Relaxed structures: In2SbBi

Biaxial strain was applied to In2SbBi in the (001) plane. Positive strain is tensile. Indices refer to the conventional cell of the ordered crystal (P21/m). On the tetragonal axes of the simpler crystal in which Sb and Bi aren't told apart, (001) is of the type {100}. The atoms and the rest of the lattice relaxed, so that the only stress is the imposed one.

In2SbBi (P21/m), relaxed in PBE (SIESTA):
{"group": "P2_1/m", "cell": {"a": 5.097, "b": 4.928, "c": 9.909, "beta": 90.05}, "sites": [["Bi", "2e", 0.3816, 0.75, 0.1271], ["In", "2e", 0.0011, 0.25, 0.6236], ["In", "2e", 0.0029, 0.75, 0.874], ["Sb", "2e", 0.3602, 0.75, 0.624]]}

In2SbBi (P21/m), +0.8% biaxial strain in the (001) plane, relaxed in PBEsol (VASP):
{"group": "P2_1/m", "cell": {"a": 4.905, "b": 4.87, "c": 9.602, "beta": 90.01}, "sites": [["Bi", "2e", 0.3912, 0.25, 0.8723], ["In", "2e", 0, 0.75, 0.8736], ["In", "2e", 0.0075, 0.75, 0.377], ["Sb", "2e", 0.3743, 0.25, 0.3768]]}

In2SbBi (P21/m), +0.8% biaxial strain in the (001) plane, relaxed in PBE (SIESTA):
{"group": "P2_1/m", "cell": {"a": 5.138, "b": 4.967, "c": 9.827, "beta": 90.03}, "sites": [["Bi", "2e", 0.379, 0.75, 0.127], ["In", "2e", 0.0005, 0.25, 0.126], ["In", "2e", 0.0046, 0.25, 0.6236], ["Sb", "2e", 0.3579, 0.75, 0.624]]}

In2SbBi (P21/m), +1.6% biaxial strain in the (001) plane, relaxed in PBEsol (VASP):
{"group": "P2_1/m", "cell": {"a": 4.943, "b": 4.908, "c": 9.52, "beta": 90.0}, "sites": [["Bi", "2e", 0.3887, 0.75, 0.8724], ["In", "2e", 0.003, 0.25, 0.8734], ["In", "2e", 0.0115, 0.25, 0.377], ["Sb", "2e", 0.3723, 0.75, 0.3769]]}

In2SbBi (P21/m), +1.6% biaxial strain in the (001) plane, relaxed in PBE (SIESTA):
{"group": "P2_1/m", "cell": {"a": 5.179, "b": 5.007, "c": 9.745, "beta": 90.04}, "sites": [["Bi", "2e", 0.3764, 0.75, 0.127], ["In", "2e", 0.0035, 0.25, 0.1261], ["In", "2e", 0.0079, 0.25, 0.6236], ["Sb", "2e", 0.3555, 0.75, 0.624]]}

In2SbBi (P21/m), +2.4% biaxial strain in the (001) plane, relaxed in PBEsol (VASP):
{"group": "P2_1/m", "cell": {"a": 4.982, "b": 4.947, "c": 9.422, "beta": 90.01}, "sites": [["Bi", "2e", 0.3865, 0.25, 0.8724], ["In", "2e", 0.0071, 0.75, 0.8733], ["In", "2e", 0.0159, 0.75, 0.377], ["Sb", "2e", 0.3697, 0.25, 0.3771]]}

In2SbBi (P21/m), +2.4% biaxial strain in the (001) plane, relaxed in PBE (SIESTA):
{"group": "P2_1/m", "cell": {"a": 5.219, "b": 5.046, "c": 9.662, "beta": 90.04}, "sites": [["Bi", "2e", 0.374, 0.75, 0.127], ["In", "2e", 0.0068, 0.25, 0.126], ["In", "2e", 0.0112, 0.25, 0.6236], ["Sb", "2e", 0.3527, 0.75, 0.6241]]}

In2SbBi (P21/m), +2.4% biaxial strain in the (001) plane, other dimensions held, relaxed in PBEsol (VASP):
{"group": "P2_1/m", "cell": {"a": 4.982, "b": 4.947, "c": 9.679, "beta": 90.0}, "sites": [["Bi", "2e", 0.3838, 0.75, 0.1276], ["In", "2e", 0.0021, 0.25, 0.1261], ["In", "2e", 0.0084, 0.25, 0.623], ["Sb", "2e", 0.3652, 0.75, 0.6242]]}

In2SbBi (P21/m), +2.4% biaxial strain in the (001) plane, other dimensions held, relaxed in PBE (SIESTA):
{"group": "P2_1/m", "cell": {"a": 5.219, "b": 5.046, "c": 9.909, "beta": 90.05}, "sites": [["Bi", "2e", 0.3714, 0.75, 0.1264], ["In", "2e", 0.0027, 0.25, 0.126], ["In", "2e", 0.005, 0.25, 0.6237], ["Sb", "2e", 0.3483, 0.75, 0.6247]]}
